Relaxed structures: CaB2C2

In CaB2C2, a fraction x of the Ca atoms was replaced by Pb. Every composition used one cell of 10 atoms with 2 of these sites, and the atoms and the lattice relaxed.

CaB2C2 (I4/mcm), relaxed in PBE (GPAW):
{"group": "I4/mcm", "cell": {"a": 5.365, "c": 7.44}, "sites": [["B", "8h", 0.1389, 0.3611, 0.5], ["C", "8h", 0.1593, 0.3407, 0], ["Ca", "4a", 0, 0, 0.25]]}
